Relaxed structures: AgC4N3

Sheets with different numbers of (010) layers were taken from layered AgC4N3, stacked as in the bulk. Each sheet stands free in vacuum, and its atoms and in-plane lattice relaxed.

A sheet of AgC4N3 (Ima2), 1 layer, relaxed in r2SCAN+D3(BJ) (our DFT code):
16
Lattice="8.2014 0 0 0 6.0394 0 0 0 16.631" pbc="T T F"
N 4.288 4.832 6.49
N 8.015 4.832 6.49
C 0.835 4.366 6.781
C 3.266 4.366 6.781
Ag 6.151 5.846 6.989
C 2.05 3.782 7.144
C 2.05 2.606 7.898
N 6.151 1.642 8.09
N 2.05 1.642 8.541
C 6.151 2.606 8.733
C 6.151 3.782 9.487
Ag 2.05 5.846 9.642
C 4.935 4.366 9.85
C 7.367 4.366 9.85
N 0.187 4.832 10.141
N 3.914 4.832 10.141

A sheet of AgC4N3 (Ima2), 1 layer, relaxed in rVV10 (our DFT code):
16
Lattice="8.2864 0 0 0 6.0377 0 0 0 16.631" pbc="T T F"
N 4.326 4.837 6.459
N 8.104 4.837 6.459
C 0.849 4.37 6.749
C 3.295 4.37 6.749
Ag 6.215 5.84 6.954
C 2.072 3.783 7.111
C 2.072 2.599 7.866
N 6.215 1.626 8.119
N 2.072 1.626 8.512
C 6.215 2.599 8.765
C 6.215 3.783 9.52
Ag 2.072 5.84 9.677
C 4.992 4.37 9.882
C 7.438 4.37 9.882
N 0.183 4.837 10.172
N 3.96 4.837 10.172

A sheet of AgC4N3 (Ima2), 1 layer, relaxed in r2SCAN+D4 (our DFT code):
16
Lattice="8.2067 0 0 0 6.0369 0 0 0 16.631" pbc="T T F"
N 4.289 4.832 6.494
N 8.021 4.832 6.494
C 0.836 4.366 6.783
C 3.267 4.366 6.783
Ag 6.155 5.841 6.99
C 2.052 3.781 7.145
C 2.052 2.603 7.895
N 6.155 1.638 8.095
N 2.052 1.638 8.536
C 6.155 2.603 8.736
C 6.155 3.781 9.486
Ag 2.052 5.841 9.641
C 4.939 4.366 9.848
C 7.371 4.366 9.848
N 0.186 4.832 10.137
N 3.918 4.832 10.137

A sheet of AgC4N3 (Ima2), 1 layer, relaxed in LDA (CP2K):
16
Lattice="8.1283 0 0 0 5.9612 0 0 0 16.631" pbc="T T F"
N 4.277 4.791 6.585
N 7.915 4.791 6.585
C 0.82 4.326 6.856
C 3.244 4.326 6.856
Ag 6.096 5.739 7.037
C 2.032 3.738 7.198
C 2.032 2.558 7.931
N 6.096 1.584 8.062
N 2.032 1.584 8.569
C 6.096 2.558 8.7
C 6.096 3.738 9.433
Ag 2.032 5.739 9.594
C 4.885 4.326 9.775
C 7.308 4.326 9.775
N 0.213 4.791 10.046
N 3.851 4.791 10.046

A sheet of AgC4N3 (Ima2), 2 layers, relaxed in r2SCAN+D3(BJ) (our DFT code):
32
Lattice="7.8685 0 0 0 6.317 0 0 0 21.4574" pbc="T T F"
N 4.161 5.096 6.685
N 7.642 5.096 6.685
C 0.765 4.534 6.9
C 3.17 4.534 6.9
C 1.967 3.873 7.149
Ag 5.901 6.313 7.191
C 1.967 2.592 7.701
N 5.901 1.904 8.072
N 1.967 1.527 8.162
C 5.901 2.847 8.746
C 5.901 3.976 9.568
Ag 1.967 0.05 9.725
C 4.678 4.516 9.965
C 7.125 4.516 9.965
N 0.305 4.909 10.28
N 3.629 4.909 10.28
N 0.305 1.751 11.177
N 3.629 1.751 11.177
C 4.678 1.358 11.492
C 7.125 1.358 11.492
Ag 1.967 3.208 11.733
C 5.901 0.818 11.89
C 5.901 6.005 12.712
N 1.967 4.686 13.295
N 5.901 5.063 13.385
C 1.967 5.751 13.756
C 1.967 0.714 14.308
Ag 5.901 3.154 14.267
C 0.765 1.376 14.557
C 3.17 1.376 14.557
N 4.161 1.937 14.772
N 7.642 1.937 14.772

A sheet of AgC4N3 (Ima2), 2 layers, relaxed in rVV10 (our DFT code):
32
Lattice="7.9457 0 0 0 6.3492 0 0 0 21.4574" pbc="T T F"
N 4.197 5.121 6.604
N 7.721 5.121 6.604
C 0.776 4.559 6.826
C 3.197 4.559 6.826
C 1.986 3.897 7.083
Ag 5.959 6.338 7.113
C 1.986 2.618 7.656
N 5.959 1.898 8.044
N 1.986 1.553 8.138
C 5.959 2.848 8.723
C 5.959 3.989 9.543
Ag 1.986 0.025 9.659
C 4.73 4.542 9.935
C 7.188 4.542 9.935
N 0.297 4.949 10.247
N 3.676 4.949 10.247
N 0.297 1.775 11.211
N 3.676 1.775 11.211
C 4.73 1.367 11.522
C 7.188 1.367 11.522
Ag 1.986 3.199 11.798
C 5.959 0.814 11.915
C 5.959 6.022 12.734
N 1.986 4.727 13.319
N 5.959 5.072 13.413
C 1.986 5.792 13.801
Ag 5.959 3.164 14.344
C 1.986 0.723 14.375
C 0.776 1.384 14.632
C 3.197 1.384 14.632
N 4.197 1.946 14.853
N 7.721 1.946 14.853

A sheet of AgC4N3 (Ima2), 2 layers, relaxed in r2SCAN+D4 (our DFT code):
32
Lattice="7.8661 0 0 0 6.3127 0 0 0 21.4574" pbc="T T F"
N 4.159 5.093 6.681
N 7.64 5.093 6.681
C 0.765 4.531 6.895
C 3.168 4.531 6.895
C 1.967 3.868 7.144
Ag 5.9 6.31 7.18
C 1.967 2.588 7.697
N 5.9 1.904 8.066
N 1.967 1.524 8.159
C 5.9 2.846 8.741
C 5.9 3.974 9.564
Ag 1.967 0.054 9.73
C 4.676 4.513 9.963
C 7.124 4.513 9.963
N 0.307 4.905 10.278
N 3.626 4.905 10.278
N 0.307 1.749 11.18
N 3.626 1.749 11.18
C 4.676 1.357 11.495
C 7.124 1.357 11.495
Ag 1.967 3.211 11.727
C 5.9 0.818 11.893
C 5.9 6.002 12.717
N 1.967 4.68 13.299
N 5.9 5.061 13.391
C 1.967 5.744 13.761
C 1.967 0.712 14.313
Ag 5.9 3.154 14.277
C 0.765 1.374 14.562
C 3.168 1.374 14.562
N 4.159 1.937 14.777
N 7.64 1.937 14.777

A sheet of AgC4N3 (Ima2), 2 layers, relaxed in LDA (CP2K):
32
Lattice="8.1865 0 0 0 5.9282 0 0 0 21.4574" pbc="T T F"
N 4.297 4.785 6.709
N 7.982 4.785 6.709
C 0.834 4.315 6.952
C 3.259 4.315 6.952
Ag 6.14 5.69 7.136
C 2.047 3.71 7.255
C 2.047 2.486 7.914
N 6.14 1.576 8.166
N 2.047 1.469 8.483
C 6.14 2.561 8.788
C 6.14 3.744 9.516
Ag 2.047 5.737 9.778
C 4.927 4.326 9.86
C 7.353 4.326 9.86
N 0.209 4.767 10.136
N 3.884 4.767 10.136
N 0.209 1.803 11.322
N 3.884 1.803 11.322
C 4.927 1.361 11.598
C 7.353 1.361 11.598
Ag 2.047 2.773 11.68
C 6.14 0.78 11.942
C 6.14 5.525 12.67
N 2.047 4.433 12.974
N 6.14 4.54 13.292
C 2.047 5.45 13.543
C 2.047 0.746 14.202
Ag 6.14 2.726 14.321
C 0.834 1.351 14.506
C 3.259 1.351 14.506
N 4.297 1.821 14.749
N 7.982 1.821 14.749
